Relaxed structures: La3Ru2Sn7

In La3Ru2Sn7, one Sn atom in 14 (site 3 of 4) was replaced by In, Sb or Pb. All runs used one cell of 24 atoms, in which the atoms and the lattice relaxed.

La3Ru2Sn7 (P2/m), relaxed in r2SCAN:
{"group": "P2/m", "cell": {"a": 4.721, "b": 4.714, "c": 14.183, "beta": 99.56}, "sites": [["La", "1a", 0, 0, 0], ["La", "2n", 0.3158, 0.5, 0.6339], ["Ru", "2m", 0.1251, 0, 0.2533], ["Sn", "1e", 0.5, 0.5, 0], ["Sn", "2m", 0.2187, 0, 0.4374], ["Sn", "2m", 0.4139, 0, 0.8252], ["Sn", "2n", 0.0875, 0.5, 0.1752]]}

La3Ru2Sn7 (P2/m), relaxed in HISS:
{"group": "P2/m", "cell": {"a": 4.666, "b": 4.694, "c": 14.103, "beta": 99.52}, "sites": [["La", "1a", 0, 0, 0], ["La", "2n", 0.3179, 0.5, 0.6335], ["Ru", "2m", 0.1288, 0, 0.253], ["Sn", "1e", 0.5, 0.5, 0], ["Sn", "2m", 0.2182, 0, 0.4368], ["Sn", "2m", 0.4103, 0, 0.8245], ["Sn", "2n", 0.089, 0.5, 0.1772]]}

La3Ru2Sn7 (P2/m), relaxed in HSE06:
{"group": "P2/m", "cell": {"a": 4.688, "b": 4.702, "c": 14.133, "beta": 99.53}, "sites": [["La", "1a", 0, 0, 0], ["La", "2n", 0.3155, 0.5, 0.6337], ["Ru", "2m", 0.1241, 0, 0.253], ["Sn", "1e", 0.5, 0.5, 0], ["Sn", "2m", 0.2186, 0, 0.4368], ["Sn", "2m", 0.4145, 0, 0.825], ["Sn", "2n", 0.0878, 0.5, 0.1763]]}

In substituting for Sn (site 3 of 4) in La3Ru2Sn7 (P2/m), 1 in 14, relaxed in r2SCAN:
24
Lattice="4.7375 -4.6866 -0.0029 4.7375 4.6866 -0.0029 -2.371 0 14.0357" pbc="T T T"
Sn 2.368 -2.317 0.01
La 4.77 0 0.013
La 9.442 0 0.011
Sn 2.368 2.317 0.01
Sn 4.736 -2.343 2.453
Sn 2.364 0 2.503
Sn 7.102 0 2.451
Sn 4.736 2.343 2.453
Ru -0.009 0 3.565
Ru 4.738 0 3.561
La 2.37 -2.356 5.137
La 2.37 2.356 5.137
Sn 0.003 0 6.141
Sn 4.73 0 6.138
Sn 2.356 0 7.889
Sn 7.118 0 7.886
La 4.733 -2.321 8.88
La 4.733 2.321 8.88
Ru 2.424 0 10.46
Ru 7.055 0 10.456
In 0.003 0 11.515
Sn 2.369 -2.343 11.562
Sn 4.74 0 11.611
Sn 2.369 2.343 11.562

In substituting for Sn (site 3 of 4) in La3Ru2Sn7 (P2/m), 1 in 14, relaxed in PBEsol:
24
Lattice="4.6936 -4.6256 -0.0031 4.6936 4.6256 -0.0031 -2.3497 0 13.8987" pbc="T T T"
Sn 2.346 -2.286 0.008
La 4.724 0 0.011
La 9.356 0 0.008
Sn 2.346 2.286 0.008
Sn 4.694 -2.313 2.397
Sn 2.344 0 2.445
Sn 7.038 0 2.403
Sn 4.694 2.313 2.397
Ru -0.007 0 3.534
Ru 4.696 0 3.531
La 2.349 -2.323 5.063
La 2.349 2.323 5.063
Sn 0.003 0 6.089
Sn 4.688 0 6.087
Sn 2.334 0 7.801
Sn 7.053 0 7.798
La 4.69 -2.292 8.819
La 4.69 2.292 8.819
Ru 6.986 0 10.348
Ru 2.398 0 10.352
In -0.001 0 11.433
Sn 2.344 -2.313 11.487
Sn 4.693 0 11.526
Sn 2.344 2.313 11.487

In substituting for Sn (site 3 of 4) in La3Ru2Sn7 (P2/m), 1 in 14, relaxed in HISS:
24
Lattice="4.693 -4.666 -0.004 4.693 4.666 -0.004 -2.3519 0 13.948" pbc="T T T"
Sn 2.346 -2.319 0.021
La 4.73 0 0.013
La 9.35 0 0.01
Sn 2.346 2.319 0.021
Sn 7.031 0 2.436
Sn 4.687 -2.333 2.457
Sn 2.338 0 2.526
Sn 4.687 2.333 2.457
Ru -0.014 0 3.536
Ru 4.691 0 3.53
La 2.345 -2.355 5.108
La 2.345 2.355 5.108
Sn 0.004 0 6.095
Sn 4.681 0 6.089
Sn 2.328 0 7.846
Sn 7.053 0 7.843
La 4.686 -2.304 8.814
La 4.686 2.304 8.814
Ru 2.41 0 10.399
Ru 6.984 0 10.395
In 0.005 0 11.402
Sn 2.347 -2.333 11.464
Sn 4.698 0 11.537
Sn 2.347 2.333 11.464

In substituting for Sn (site 3 of 4) in La3Ru2Sn7 (P2/m), 1 in 14, relaxed in HSE06:
24
Lattice="4.7112 -4.6747 -0.004 4.7112 4.6747 -0.004 -2.361 0 13.9788" pbc="T T T"
Sn 2.355 -2.319 0.021
La 4.749 0 0.013
La 9.385 0 0.01
Sn 2.355 2.319 0.021
Sn 7.06 0 2.437
Sn 4.706 -2.338 2.452
Sn 2.348 0 2.517
Sn 4.706 2.338 2.452
Ru -0.013 0 3.544
Ru 4.71 0 3.538
La 2.355 -2.357 5.116
La 2.355 2.357 5.116
Sn 0.003 0 6.108
Sn 4.7 0 6.103
Sn 2.337 0 7.863
Sn 7.081 0 7.86
La 4.704 -2.307 8.836
La 4.704 2.307 8.836
Ru 2.418 0 10.422
Ru 7.011 0 10.418
In 0.004 0 11.437
Sn 2.356 -2.337 11.501
Sn 2.356 2.337 11.501
Sn 4.715 0 11.569

Sb substituting for Sn (site 3 of 4) in La3Ru2Sn7 (P2/m), 1 in 14, relaxed in r2SCAN:
24
Lattice="4.729 -4.7157 0.0013 4.729 4.7157 0.0013 -2.3541 0 13.9498" pbc="T T T"
Sn 7.092 -2.316 0.028
Sn 7.092 2.316 0.028
Sn 4.732 -2.358 2.435
Sn 2.364 0 2.431
Sn 7.094 0 2.436
Sn 4.732 2.358 2.435
Ru 0.004 0 3.524
Ru 4.725 0 3.525
La 2.371 -2.358 5.104
La 2.371 2.358 5.104
Sn 0.006 0 6.098
Sn 4.736 0 6.097
Sn 2.373 0 7.84
Sn 7.098 0 7.839
La 4.734 -2.36 8.866
La 4.734 2.36 8.866
Ru 2.363 0 10.416
Ru 7.112 0 10.417
Sn 2.373 -2.358 11.537
Sb 0.008 0 11.479
Sn 4.738 0 11.506
Sn 2.373 2.358 11.537
La -2.329 0 13.94
La 2.349 0 13.942

Sb substituting for Sn (site 3 of 4) in La3Ru2Sn7 (P2/m), 1 in 14, relaxed in PBEsol:
24
Lattice="4.6846 -4.6583 0.001 4.6846 4.6583 0.001 -2.3329 0 13.8107" pbc="T T T"
Sn 7.026 -2.293 0.024
Sn 7.026 2.293 0.024
Sn 4.687 -2.33 2.385
Sn 2.341 0 2.382
Sn 7.026 0 2.395
Sn 4.687 2.33 2.385
Ru 0.003 0 3.495
Ru 4.678 0 3.495
La 2.35 -2.327 5.033
La 2.35 2.327 5.033
Sn 0.005 0 6.047
Sn 4.692 0 6.046
Sn 2.351 0 7.755
Sn 7.031 0 7.755
La 4.688 -2.333 8.795
La 4.688 2.333 8.795
Ru 2.336 0 10.31
Ru 7.051 0 10.311
Sn 2.35 -2.329 11.442
Sb 0.009 0 11.395
Sn 4.694 0 11.407
Sn 2.35 2.329 11.442
La -2.311 0 13.802
La 2.328 0 13.803

Sb substituting for Sn (site 3 of 4) in La3Ru2Sn7 (P2/m), 1 in 14, relaxed in HISS:
24
Lattice="4.6808 -4.6937 0.0028 4.6808 4.6937 0.0028 -2.3257 0 13.8524" pbc="T T T"
Sn 7.02 -2.309 0.018
Sn 7.02 2.309 0.018
Sn 4.686 -2.347 2.443
Sn 2.345 0 2.419
Sn 7.026 0 2.434
Sn 4.686 2.347 2.443
Ru 0.011 0 3.49
Ru 4.679 0 3.495
La 2.348 -2.344 5.077
La 2.348 2.344 5.077
Sn 0.009 0 6.047
Sn 4.691 0 6.049
Sn 2.35 0 7.794
Sn 7.026 0 7.796
La 4.688 -2.352 8.803
La 4.688 2.352 8.803
Ru 2.334 0 10.354
Ru 7.049 0 10.357
Sn 2.349 -2.347 11.442
Sb 0.01 0 11.404
Sn 4.691 0 11.41
Sn 2.349 2.347 11.442
La -2.303 0 13.84
La 2.331 0 13.843

Sb substituting for Sn (site 3 of 4) in La3Ru2Sn7 (P2/m), 1 in 14, relaxed in HSE06:
24
Lattice="4.7013 -4.7004 0.0023 4.7013 4.7004 0.0023 -2.3375 0 13.884" pbc="T T T"
Sn 7.051 -2.313 0.018
Sn 7.051 2.313 0.018
Sn 4.706 -2.35 2.434
Sn 2.353 0 2.418
Sn 7.055 0 2.432
Sn 4.706 2.35 2.434
Ru 0.008 0 3.499
Ru 4.698 0 3.502
La 2.358 -2.348 5.084
La 2.358 2.348 5.084
Sn 0.008 0 6.061
Sn 4.711 0 6.062
Sn 2.361 0 7.812
Sn 7.056 0 7.813
La 4.707 -2.357 8.827
La 4.707 2.357 8.827
Ru 2.344 0 10.376
Ru 7.078 0 10.378
Sb 0.01 0 11.435
Sn 4.711 0 11.443
Sn 2.359 -2.35 11.477
Sn 2.359 2.35 11.477
La -2.315 0 13.873
La 2.34 0 13.875

Pb substituting for Sn (site 3 of 4) in La3Ru2Sn7 (P2/m), 1 in 14, relaxed in r2SCAN:
24
Lattice="4.7445 -4.7185 -0.0002 4.7445 4.7185 -0.0002 -2.3663 0 13.9912" pbc="T T T"
Sn 7.117 -2.349 0.042
La 4.757 0 0.01
La 9.478 0 0.009
Sn 7.117 2.349 0.042
Sn 2.368 0 2.447
Sn 4.745 -2.359 2.452
Sn 7.112 0 2.459
Sn 4.745 2.359 2.452
Ru -0.003 0 3.537
Ru 4.737 0 3.538
La 2.379 -2.356 5.116
La 2.379 2.356 5.116
Sn 0.001 0 6.11
Sn 4.748 0 6.113
Sn 2.367 0 7.857
Sn 7.127 0 7.857
La 4.743 -2.338 8.855
La 4.743 2.338 8.855
Ru 2.427 0 10.425
Ru 7.085 0 10.425
Sn 2.377 -2.359 11.517
Sn 2.377 2.359 11.517
Pb 0.011 0 11.597
Sn 4.755 0 11.559

Pb substituting for Sn (site 3 of 4) in La3Ru2Sn7 (P2/m), 1 in 14, relaxed in PBEsol:
24
Lattice="4.7081 -4.6538 -0.0001 4.7081 4.6538 -0.0001 -2.3479 0 13.8457" pbc="T T T"
Sn 7.062 -2.316 0.034
La 4.718 0 0.009
La 9.407 0 0.009
Sn 7.062 2.316 0.034
Sn 4.71 -2.327 2.395
Sn 2.351 0 2.402
Sn 7.059 0 2.413
Sn 4.71 2.327 2.395
Ru -0.001 0 3.504
Ru 4.701 0 3.506
La 2.362 -2.324 5.042
La 2.362 2.324 5.042
Sn 0.001 0 6.057
Sn 4.712 0 6.06
Sn 2.347 0 7.765
Sn 7.075 0 7.765
La 4.705 -2.299 8.784
La 4.705 2.299 8.784
Ru 2.412 0 10.314
Ru 7.026 0 10.314
Sn 2.358 -2.327 11.438
Sn 2.358 2.327 11.438
Pb 0.01 0 11.478
Sn 4.718 0 11.469

Pb substituting for Sn (site 3 of 4) in La3Ru2Sn7 (P2/m), 1 in 14, relaxed in HISS:
24
Lattice="4.693 -4.697 -0.0009 4.693 4.697 -0.0009 -2.3429 0 13.9114" pbc="T T T"
Sn 7.04 -2.341 0.037
La 4.702 0 0.009
La 9.377 0 0.008
Sn 7.04 2.341 0.037
Sn 2.339 0 2.446
Sn 4.691 -2.348 2.465
Sn 7.031 0 2.454
Sn 4.691 2.348 2.465
Ru -0.008 0 3.511
Ru 4.683 0 3.512
La 2.353 -2.346 5.093
La 2.353 2.346 5.093
Sn 0.002 0 6.068
Sn 4.696 0 6.07
Sn 2.34 0 7.821
Sn 7.047 0 7.82
La 4.689 -2.328 8.796
La 4.689 2.328 8.796
Ru 2.405 0 10.371
Ru 7.009 0 10.371
Sn 2.351 -2.348 11.423
Sn 2.351 2.348 11.423
Pb 0.012 0 11.517
Sn 4.706 0 11.484

Pb substituting for Sn (site 3 of 4) in La3Ru2Sn7 (P2/m), 1 in 14, relaxed in HSE06:
24
Lattice="4.7128 -4.7048 -0.0006 4.7128 4.7048 -0.0006 -2.3517 0 13.942" pbc="T T T"
Sn 7.07 -2.344 0.036
La 4.723 0 0.01
La 9.416 0 0.009
Sn 7.07 2.344 0.036
Sn 2.349 0 2.443
Sn 4.712 -2.352 2.459
Sn 7.062 0 2.452
Sn 4.712 2.352 2.459
Ru -0.007 0 3.52
Ru 4.703 0 3.52
La 2.364 -2.35 5.1
La 2.364 2.35 5.1
Sn 0.002 0 6.081
Sn 4.717 0 6.083
Sn 2.35 0 7.838
Sn 7.078 0 7.837
La 4.709 -2.331 8.821
La 4.709 2.331 8.821
Ru 2.414 0 10.395
Ru 7.041 0 10.394
Sn 2.362 -2.352 11.462
Pb 0.013 0 11.549
Sn 4.726 0 11.517
Sn 2.362 2.352 11.462
